InGa3Al4N2As6 (Cm)

InGa3Al4N2As6 was built from In2Al2NP3 (P3m1; itself made from InP by substitution) by replacing 75% of the In by Ga in an ordered pattern, then replacing P by As.

Structure relaxed by r2SCAN in the program VASP. Also run on that structure: the hybrid HSE06 (VASP). Relaxed separately: PBEsol (VASP).

Computing times, on virtual CPUs of a shared Intel Xeon server
Method | k-points | One run
r2SCAN (VASP) | 8×5×8 | 9.1 min on 16 CPUs
PBEsol (VASP) | 8×5×8 | 5.5 min on 16 CPUs
HSE06 (VASP) | 4×3×4 | 55 min on 16 CPUs
One run is the wall time to compute the 16-atom cell from scratch, at fixed geometry with those k-points, plus any analysis of its bands, orbitals and charges, which differs between methods.

An atom moved by 1.3 Å as the cell relaxed, so its bonds may not be those that it was built with.

The crystal is monoclinic (Cm). Its primitive cell in extended XYZ format, in Å:
16
Lattice="0 -3.9509 0 -1.4084 0 6.8419 -11.1328 1.9754 -7.2739" pbc="T T T"
N -9.311 -1.975 -4.028
N -9.924 0 -2.118
Al -3.958 0 3.562
Al -3.03 -1.975 0.195
Al -5.834 -1.975 -2.763
Al -6.658 0 0.563
As -6.392 0 -4.082
As -7.243 -1.975 -0.749
As -1.613 0 4.115
As -0.53 -1.975 0.511
As -3.474 -1.975 -2.22
As -4.198 0 1.116
Ga -8.843 0 -3.9
Ga -9.382 -1.975 -2.01
Ga -11.873 0 -2.076
In -11.168 -1.975 -5.183

Property | r2SCAN | HSE06 | PBEsol
Band gap (eV) | 0.45 | 0.85 | 0.12
Formation energy (eV/atom) | −0.350 | n/a | −0.213
Volume per atom (Å³) | 21.34 | n/a | 21.31
Harmonic-mean electron mass (m_e) | 0.149 | n/a | n/a
Harmonic-mean hole mass (m_e) | 0.24 | n/a | n/a

In r2SCAN the gap is direct; the valence edge is mainly As p.

At 0 K, the machine-learned potential SevenNet-0 finds no imaginary vibration in a supercell of 32 atoms.